Relaxed structures: NbSn2PtTe7Se

A uniaxial stress strained NbSn2PtTe7Se along [001]. Positive strain is tensile. Indices refer to the conventional cell of the ordered crystal (Pm). The atoms and the rest of the lattice relaxed, so that the only stress is the imposed one.

NbSn2PtTe7Se (Pm), unstable to distortion according to a learned potential, relaxed in PBEsol (VASP):
{"group": "Pm", "cell": {"a": 5.753, "b": 8.0, "c": 7.281, "beta": 90.04}, "sites": [["Nb", "1b", 0.0069, 0.5, 0.0069], ["Pt", "1a", 0.0083, 0, 0.9955], ["Se", "1a", 0.7597, 0, 0.7094], ["Sn", "2c", 0.981, 0.2434, 0.5047], ["Te", "1a", 0.2654, 0, 0.296], ["Te", "1b", 0.2876, 0.5, 0.3047], ["Te", "1b", 0.702, 0.5, 0.7031], ["Te", "2c", 0.2712, 0.2495, 0.8442], ["Te", "2c", 0.7328, 0.2438, 0.1434]]}

NbSn2PtTe7Se (Pm), -0.75% uniaxial strain along [001], relaxed in PBEsol (VASP):
{"group": "Pm", "cell": {"a": 5.77, "b": 8.027, "c": 7.226, "beta": 90.26}, "sites": [["Nb", "1b", 0.0071, 0.5, 0.9926], ["Pt", "1a", 0.0085, 0, 0.0047], ["Se", "1a", 0.7593, 0, 0.2907], ["Sn", "2c", 0.9808, 0.2433, 0.4955], ["Te", "1a", 0.2656, 0, 0.7036], ["Te", "1b", 0.2873, 0.5, 0.6942], ["Te", "1b", 0.7026, 0.5, 0.2974], ["Te", "2c", 0.2707, 0.2497, 0.1562], ["Te", "2c", 0.7333, 0.2436, 0.8567]]}

NbSn2PtTe7Se (Pm), -1.5% uniaxial strain along [001], relaxed in PBEsol (VASP):
{"group": "Pm", "cell": {"a": 5.79, "b": 8.051, "c": 7.171, "beta": 90.57}, "sites": [["Nb", "1b", 0.0076, 0.5, 0.9919], ["Pt", "1a", 0.0088, 0, 0.0048], ["Se", "1a", 0.7588, 0, 0.2907], ["Sn", "2c", 0.9803, 0.2432, 0.4958], ["Te", "1a", 0.2657, 0, 0.7032], ["Te", "1b", 0.2869, 0.5, 0.6931], ["Te", "1b", 0.7035, 0.5, 0.2978], ["Te", "2c", 0.2701, 0.2498, 0.1567], ["Te", "2c", 0.7339, 0.2434, 0.8568]]}

NbSn2PtTe7Se (Pm), -2.25% uniaxial strain along [001], relaxed in PBEsol (VASP):
{"group": "Pm", "cell": {"a": 5.807, "b": 8.078, "c": 7.117, "beta": 90.9}, "sites": [["Nb", "1b", 0.0077, 0.5, 0.9911], ["Pt", "1a", 0.009, 0, 0.0052], ["Se", "1a", 0.7582, 0, 0.2908], ["Sn", "2c", 0.9802, 0.243, 0.4959], ["Te", "1a", 0.2658, 0, 0.7032], ["Te", "1b", 0.2869, 0.5, 0.6921], ["Te", "1b", 0.7044, 0.5, 0.2981], ["Te", "2c", 0.2695, 0.25, 0.157], ["Te", "2c", 0.7343, 0.2432, 0.8568]]}

NbSn2PtTe7Se (Pm), -2.25% uniaxial strain along [001], other dimensions held, relaxed in PBEsol (VASP):
{"group": "Pm", "cell": {"a": 5.752, "b": 8.001, "c": 7.116, "beta": 90.04}, "sites": [["Nb", "1b", 0.008, 0.5, 0.0077], ["Pt", "1a", 0.0092, 0, 0.9956], ["Se", "1a", 0.7542, 0, 0.7071], ["Sn", "2c", 0.9796, 0.243, 0.5039], ["Te", "1a", 0.2703, 0, 0.3006], ["Te", "1b", 0.2903, 0.5, 0.3093], ["Te", "1b", 0.7006, 0.5, 0.6997], ["Te", "2c", 0.2728, 0.2495, 0.8443], ["Te", "2c", 0.7313, 0.2435, 0.1418]]}
